Relaxed structures: Ti8N3O

One point defect at a time was put into Ti8N3O: N interstitial; Ti interstitial. The perfect cell has 36 atoms. Its lattice was held, and the atoms relaxed.

A neutral N interstitial in Ti8N3O (C2/m), 36-atom cell, relaxed in r2SCAN:
37
Lattice="4.9427 0 4.9914 -4.5891 0 5.3492 4.7659 -8.9488 -0.1789" pbc="T T T"
Ti 3.578 -7.43 0.734
Ti 6.02 -8.941 1.525
Ti 1.204 -2.983 1.646
N 4.851 -7.46 2.406
N 4.855 -4.48 2.405
N 0.087 -1.489 2.586
Ti 3.714 -8.939 3.309
Ti 3.682 -5.966 3.286
Ti 3.7 -2.983 3.302
Ti -1.049 -2.983 3.496
Ti 6.125 -7.477 4.076
Ti 6.094 -4.423 4.1
Ti 1.375 -4.503 4.244
Ti 1.375 -1.463 4.244
Ti 1.359 -7.438 4.255
O 9.696 -8.942 4.809
N 4.952 -8.947 4.991
O 4.931 -5.972 4.988
N 4.799 -2.983 4.996
N 0.186 -5.968 5.17
O 0.335 -2.983 5.168
N -2.179 -2.983 5.264
Ti 3.755 -7.485 5.904
Ti 3.747 -4.466 5.919
Ti 3.747 -1.5 5.919
Ti -0.974 -4.465 6.072
Ti -0.974 -1.501 6.072
Ti 6.171 -8.947 6.675
Ti 6.197 -5.974 6.695
Ti 1.405 -5.968 6.853
Ti 1.451 -2.983 6.884
N 5.028 -7.454 7.576
N 5.03 -4.477 7.577
N 0.266 -1.486 7.754
Ti 3.891 -5.976 8.479
Ti -0.907 0 8.635
Ti 1.504 -1.543 9.449

A neutral N interstitial in Ti8N3O (C2/m), 36-atom cell, relaxed in PBEsol:
37
Lattice="4.8676 0 4.9459 -4.5829 0 5.3635 4.7252 -8.8765 -0.2088" pbc="T T T"
Ti 3.559 -7.371 0.694
Ti 5.949 -8.872 1.493
Ti 1.183 -2.959 1.636
N 4.793 -7.403 2.368
N 4.798 -4.441 2.368
N 0.072 -4.439 2.578
N 0.072 -1.479 2.578
Ti 3.637 -5.918 3.238
Ti 3.661 -8.87 3.265
Ti 3.642 -2.959 3.254
Ti -1.051 -2.959 3.493
Ti 6.027 -7.415 4.039
Ti 5.991 -4.389 4.065
Ti 1.302 -7.379 4.248
Ti 1.321 -4.471 4.236
Ti 1.321 -1.446 4.236
O 9.58 -8.871 4.734
N 4.876 -8.874 4.945
O 4.855 -5.924 4.943
N 4.721 -2.959 4.948
N 0.151 -5.92 5.154
O 0.307 -2.959 5.155
N -2.198 -2.959 5.26
Ti 3.702 -7.423 5.849
Ti 3.689 -4.433 5.868
Ti 3.689 -1.485 5.868
Ti -0.98 -4.424 6.045
Ti -0.98 -1.493 6.045
Ti 6.072 -8.873 6.631
Ti 6.092 -5.922 6.648
Ti 1.347 -5.921 6.84
Ti 1.393 -2.959 6.869
N 4.935 -7.392 7.523
N 0.215 -1.476 7.732
Ti 3.804 -5.924 8.42
Ti -0.946 0 8.601
Ti 1.408 -1.528 9.429

A neutral Ti interstitial in Ti8N3O (C2/m), 36-atom cell, relaxed in r2SCAN:
37
Lattice="4.9427 0 4.9914 -4.5891 0 5.3492 4.7659 -8.9488 -0.1789" pbc="T T T"
O 4.75 -8.903 -0.148
Ti 3.599 -7.468 0.758
Ti 6.057 -8.941 1.535
Ti 1.145 -2.983 1.849
N 4.861 -7.473 2.411
N 0.082 -1.404 2.581
Ti 3.696 -8.943 3.314
Ti 3.653 -6 3.294
Ti -1.025 -2.983 3.258
Ti 3.685 -2.983 3.302
Ti 5.978 -4.635 4.006
Ti 6.136 -7.494 4.07
Ti 1.37 -7.42 4.249
Ti 1.345 -4.489 4.28
Ti 1.345 -1.477 4.28
N 4.974 -8.896 4.973
O 4.927 -6.012 5.022
N 5.054 -2.983 4.974
N 0.208 -6.018 5.152
O 0.06 -2.983 5.187
Ti -2.172 -2.983 5.255
Ti 3.775 -7.447 5.928
Ti 3.76 -4.444 5.869
Ti 3.76 -1.522 5.869
Ti -0.903 -4.695 6.168
Ti -0.903 -1.271 6.168
Ti 6.228 -8.922 6.676
Ti 6.234 -5.973 6.705
Ti 1.462 -5.993 6.855
Ti 1.445 -2.983 6.851
N 5.038 -7.442 7.581
N 5.025 -4.562 7.573
N 0.262 -4.477 7.746
N 0.262 -1.488 7.746
Ti 3.83 -8.915 8.464
Ti 3.873 -5.971 8.484
Ti 1.389 -1.331 9.356

A neutral Ti interstitial in Ti8N3O (C2/m), 36-atom cell, relaxed in PBEsol:
37
Lattice="4.8676 0 4.9459 -4.5829 0 5.3635 4.7252 -8.8765 -0.2088" pbc="T T T"
O 4.709 -8.834 -0.174
Ti 3.585 -7.412 0.727
Ti 5.981 -8.865 1.505
Ti 1.105 -2.959 1.821
N 4.814 -7.405 2.377
N 4.785 -4.443 2.353
N 0.059 -1.395 2.57
Ti -1.048 -2.959 3.238
Ti 3.629 -2.959 3.237
Ti 3.661 -8.862 3.273
Ti 3.626 -5.951 3.252
Ti 6.062 -7.425 4.04
Ti 5.878 -4.576 3.979
Ti 1.337 -7.369 4.249
Ti 1.284 -4.452 4.263
Ti 1.284 -1.466 4.263
N 4.914 -8.817 4.928
N 4.963 -2.959 4.927
O 4.851 -5.96 4.98
N 0.188 -5.977 5.137
O 0.036 -2.959 5.165
Ti -2.115 -2.959 5.274
Ti 3.689 -4.408 5.815
Ti 3.689 -1.51 5.815
Ti 3.727 -7.382 5.882
Ti -0.954 -4.692 6.143
Ti -0.954 -1.226 6.143
Ti 6.127 -8.861 6.635
Ti 6.123 -5.929 6.66
Ti 1.401 -5.933 6.844
Ti 1.351 -2.959 6.825
N 4.957 -7.389 7.532
N 4.926 -4.523 7.516
N 0.202 -1.474 7.717
Ti 3.769 -8.843 8.406
Ti 3.804 -5.932 8.428
Ti 1.295 -1.342 9.343
